Relaxed structures: HgTe

In HgTe, every Hg atom was replaced by Mg, Zn or Cd. Each began in the structure of HgTe, and the atoms and the lattice relaxed within its symmetry.

HgTe (P3121), relaxed in optB88-vdW (CP2K):
{"group": "P3_121", "cell": {"a": 4.661, "c": 10.541}, "sites": [["Hg", "3a", 0, 0.663, "2/3"], ["Te", "3b", 0, 0.5354, "1/6"]]}

ZnTe (P6422), relaxed in optB88-vdW (CP2K):
{"group": "P6_422", "cell": {"a": 4.37, "c": 9.892}, "sites": [["Te", "3d", 0, 0.5, "5/6"], ["Zn", "3c", 0, 0.5, "1/3"]]}

CdTe (P6422), relaxed in optB88-vdW (CP2K) (doubtful: the cell's symmetry or starting geometry may have kept it from a lower structure):
{"group": "P6_422", "cell": {"a": 4.629, "c": 10.641}, "sites": [["Cd", "3c", 0, 0.5, "1/3"], ["Te", "3d", 0, 0.5, "5/6"]]}

CdTe (P3121), held on the lattice of HgTe, relaxed in optB88-vdW (CP2K):
{"group": "P3_121", "cell": {"a": 4.662, "c": 10.543}, "sites": [["Cd", "3a", 0, 0.5684, "2/3"], ["Te", "3b", 0, 0.5296, "1/6"]]}
